Relaxed structures: K2MgGeO4

In K2MgGeO4, a fraction x of the K atoms was replaced by Rb. Every composition used one cell of 8 atoms with 2 of these sites, and the atoms and the lattice relaxed.

K2MgGeO4 (I-4), relaxed in optPBE-vdW (VASP):
{"group": "I-4", "cell": {"a": 5.727, "c": 7.775}, "sites": [["Ge", "2c", 0, 0.5, 0.25], ["K", "2a", 0, 0, 0], ["K", "2d", 0, 0.5, 0.75], ["Mg", "2b", 0, 0, 0.5], ["O", "8g", 0.1265, 0.7304, 0.3743]]}

K2MgGeO4 (I-4), relaxed in r2SCAN+D3(BJ)-ATM (our DFT code):
{"group": "I-4", "cell": {"a": 5.659, "c": 7.606}, "sites": [["Ge", "2c", 0, 0.5, 0.25], ["K", "2a", 0, 0, 0], ["K", "2d", 0, 0.5, 0.75], ["Mg", "2b", 0, 0, 0.5], ["O", "8g", 0.1265, 0.7291, 0.3747]]}

K2MgGeO4 (I-4), relaxed in LDA (SIESTA):
{"group": "I-4", "cell": {"a": 5.664, "c": 7.254}, "sites": [["Ge", "2c", 0, 0.5, 0.25], ["K", "2a", 0, 0, 0], ["K", "2d", 0, 0.5, 0.75], ["Mg", "2b", 0, 0, 0.5], ["O", "8g", 0.1397, 0.728, 0.3779]]}

RbKMgGeO4 (I-4), relaxed in PBEsol (our DFT code):
{"group": "I-4", "cell": {"a": 5.717, "c": 7.892}, "sites": [["Ge", "2c", 0, 0.5, 0.25], ["K", "2d", 0, 0.5, 0.75], ["Mg", "2b", 0, 0, 0.5], ["O", "8g", 0.116, 0.7335, 0.3709], ["Rb", "2a", 0, 0, 0]]}

RbKMgGeO4 (I-4), relaxed in optPBE-vdW (VASP):
{"group": "I-4", "cell": {"a": 5.797, "c": 7.95}, "sites": [["Ge", "2c", 0, 0.5, 0.25], ["K", "2d", 0, 0.5, 0.75], ["Mg", "2b", 0, 0, 0.5], ["O", "8g", 0.1126, 0.7343, 0.3711], ["Rb", "2a", 0, 0, 0]]}

RbKMgGeO4 (I-4), relaxed in r2SCAN+D3(BJ)-ATM (our DFT code):
{"group": "I-4", "cell": {"a": 5.725, "c": 7.808}, "sites": [["Ge", "2c", 0, 0.5, 0.25], ["K", "2d", 0, 0.5, 0.75], ["Mg", "2b", 0, 0, 0.5], ["O", "8g", 0.112, 0.7333, 0.3713], ["Rb", "2a", 0, 0, 0]]}

RbKMgGeO4 (I-4), relaxed in LDA (SIESTA):
{"group": "I-4", "cell": {"a": 5.733, "c": 7.434}, "sites": [["Ge", "2c", 0, 0.5, 0.25], ["K", "2d", 0, 0.5, 0.75], ["Mg", "2b", 0, 0, 0.5], ["O", "8g", 0.1271, 0.7325, 0.3738], ["Rb", "2a", 0, 0, 0]]}

Rb2MgGeO4 (I-4), relaxed in PBEsol (our DFT code):
{"group": "I-4", "cell": {"a": 5.791, "c": 7.888}, "sites": [["Ge", "2c", 0, 0.5, 0.25], ["Mg", "2b", 0, 0, 0.5], ["O", "8g", 0.1079, 0.7313, 0.3733], ["Rb", "2a", 0, 0, 0], ["Rb", "2d", 0, 0.5, 0.75]]}

Rb2MgGeO4 (I-4), relaxed in optPBE-vdW (VASP):
{"group": "I-4", "cell": {"a": 5.868, "c": 7.985}, "sites": [["Ge", "2c", 0, 0.5, 0.25], ["Mg", "2b", 0, 0, 0.5], ["O", "8g", 0.1036, 0.7323, 0.3732], ["Rb", "2a", 0, 0, 0], ["Rb", "2d", 0, 0.5, 0.75]]}

Rb2MgGeO4 (I-4), relaxed in r2SCAN+D3(BJ)-ATM (our DFT code):
{"group": "I-4", "cell": {"a": 5.793, "c": 7.851}, "sites": [["Ge", "2c", 0, 0.5, 0.25], ["Mg", "2b", 0, 0, 0.5], ["O", "8g", 0.1029, 0.7315, 0.3732], ["Rb", "2a", 0, 0, 0], ["Rb", "2d", 0, 0.5, 0.75]]}

Rb2MgGeO4 (I-4), relaxed in LDA (SIESTA):
{"group": "I-4", "cell": {"a": 5.79, "c": 7.505}, "sites": [["Ge", "2c", 0, 0.5, 0.25], ["Mg", "2b", 0, 0, 0.5], ["O", "8g", 0.1195, 0.73, 0.3764], ["Rb", "2a", 0, 0, 0], ["Rb", "2d", 0, 0.5, 0.75]]}
